Relaxed structures: IrIn6O12

A uniaxial stress strained IrIn6O12 along [0001]. Positive strain is tensile. Indices refer to the conventional cell of the ordered crystal (R-3). The atoms and the rest of the lattice relaxed, so that the only stress is the imposed one.

IrIn6O12 (R-3), relaxed in r2SCAN (VASP):
{"group": "R-3", "cell": {"a": 9.511, "c": 8.975}, "sites": [["In", "18f", 0.0361, 0.2506, 0.6461], ["Ir", "3a", 0, 0, 0], ["O", "18f", 0.0222, 0.2196, 0.3953], ["O", "18f", 0.0232, 0.1838, 0.8845]]}

IrIn6O12 (R-3), relaxed in PBEsol (VASP):
{"group": "R-3", "cell": {"a": 9.497, "c": 8.96}, "sites": [["In", "18f", 0.0371, 0.2515, 0.6463], ["Ir", "3a", 0, 0, 0], ["O", "18f", 0.0231, 0.2201, 0.3959], ["O", "18f", 0.0249, 0.1844, 0.885]]}

IrIn6O12 (R-3), relaxed in N12 (VASP):
{"group": "R-3", "cell": {"a": 9.468, "c": 8.913}, "sites": [["In", "18f", 0.0355, 0.2496, 0.6463], ["Ir", "3a", 0, 0, 0], ["O", "18f", 0.0201, 0.1819, 0.8848], ["O", "18f", 0.0221, 0.2197, 0.3954]]}

IrIn6O12 (R-3), -0.5% uniaxial strain along [0001], relaxed in r2SCAN (VASP):
{"group": "R-3", "cell": {"a": 9.526, "c": 8.93}, "sites": [["In", "18f", 0.0361, 0.2506, 0.6459], ["Ir", "3a", 0, 0, 0], ["O", "18f", 0.0221, 0.2196, 0.3949], ["O", "18f", 0.0229, 0.1836, 0.8845]]}

IrIn6O12 (R-3), -0.5% uniaxial strain along [0001], relaxed in PBEsol (VASP):
{"group": "R-3", "cell": {"a": 9.513, "c": 8.915}, "sites": [["In", "18f", 0.0371, 0.2515, 0.6461], ["Ir", "3a", 0, 0, 0], ["O", "18f", 0.023, 0.2201, 0.3954], ["O", "18f", 0.0246, 0.1842, 0.885]]}

IrIn6O12 (R-3), -0.5% uniaxial strain along [0001], relaxed in N12 (VASP):
{"group": "R-3", "cell": {"a": 9.483, "c": 8.868}, "sites": [["In", "18f", 0.0354, 0.2496, 0.6461], ["Ir", "3a", 0, 0, 0], ["O", "18f", 0.0198, 0.1817, 0.8847], ["O", "18f", 0.022, 0.2197, 0.3951]]}

IrIn6O12 (R-3), +0.5% uniaxial strain along [0001], relaxed in r2SCAN (VASP):
{"group": "R-3", "cell": {"a": 9.495, "c": 9.02}, "sites": [["In", "18f", 0.0362, 0.2507, 0.6463], ["Ir", "3a", 0, 0, 0], ["O", "18f", 0.0224, 0.2196, 0.3956], ["O", "18f", 0.0235, 0.184, 0.8846]]}

IrIn6O12 (R-3), +0.5% uniaxial strain along [0001], relaxed in PBEsol (VASP):
{"group": "R-3", "cell": {"a": 9.481, "c": 9.005}, "sites": [["In", "18f", 0.0372, 0.2516, 0.6465], ["Ir", "3a", 0, 0, 0], ["O", "18f", 0.0232, 0.2202, 0.3963], ["O", "18f", 0.0252, 0.1846, 0.8851]]}

IrIn6O12 (R-3), +0.5% uniaxial strain along [0001], relaxed in N12 (VASP):
{"group": "R-3", "cell": {"a": 9.452, "c": 8.957}, "sites": [["In", "18f", 0.0356, 0.2497, 0.6464], ["Ir", "3a", 0, 0, 0], ["O", "18f", 0.0204, 0.1821, 0.8849], ["O", "18f", 0.0223, 0.2197, 0.3957]]}

IrIn6O12 (R-3), +1% uniaxial strain along [0001], relaxed in r2SCAN (VASP):
{"group": "R-3", "cell": {"a": 9.48, "c": 9.065}, "sites": [["In", "18f", 0.0363, 0.2507, 0.6465], ["Ir", "3a", 0, 0, 0], ["O", "18f", 0.0225, 0.2196, 0.3959], ["O", "18f", 0.0237, 0.1842, 0.8847]]}

IrIn6O12 (R-3), +1% uniaxial strain along [0001], relaxed in PBEsol (VASP):
{"group": "R-3", "cell": {"a": 9.466, "c": 9.05}, "sites": [["In", "18f", 0.0373, 0.2516, 0.6467], ["Ir", "3a", 0, 0, 0], ["O", "18f", 0.0233, 0.2202, 0.3966], ["O", "18f", 0.0255, 0.1848, 0.8853]]}

IrIn6O12 (R-3), +1% uniaxial strain along [0001], relaxed in N12 (VASP):
{"group": "R-3", "cell": {"a": 9.437, "c": 9.002}, "sites": [["In", "18f", 0.0356, 0.2498, 0.6466], ["Ir", "3a", 0, 0, 0], ["O", "18f", 0.0207, 0.1823, 0.885], ["O", "18f", 0.0224, 0.2197, 0.396]]}

IrIn6O12 (R-3), +1% uniaxial strain along [0001], other dimensions held, relaxed in r2SCAN (VASP):
{"group": "R-3", "cell": {"a": 9.511, "c": 9.065}, "sites": [["In", "18f", 0.0359, 0.2504, 0.6464], ["Ir", "3a", 0, 0, 0], ["O", "18f", 0.0221, 0.2196, 0.3957], ["O", "18f", 0.0223, 0.1832, 0.8847]]}

IrIn6O12 (R-3), +1% uniaxial strain along [0001], other dimensions held, relaxed in PBEsol (VASP):
{"group": "R-3", "cell": {"a": 9.497, "c": 9.05}, "sites": [["In", "18f", 0.0369, 0.2513, 0.6465], ["Ir", "3a", 0, 0, 0], ["O", "18f", 0.023, 0.2202, 0.3964], ["O", "18f", 0.0241, 0.1838, 0.8852]]}

IrIn6O12 (R-3), +1% uniaxial strain along [0001], other dimensions held, relaxed in N12 (VASP):
{"group": "R-3", "cell": {"a": 9.467, "c": 9.002}, "sites": [["In", "18f", 0.0352, 0.2494, 0.6465], ["Ir", "3a", 0, 0, 0], ["O", "18f", 0.0194, 0.1814, 0.885], ["O", "18f", 0.022, 0.2196, 0.3959]]}
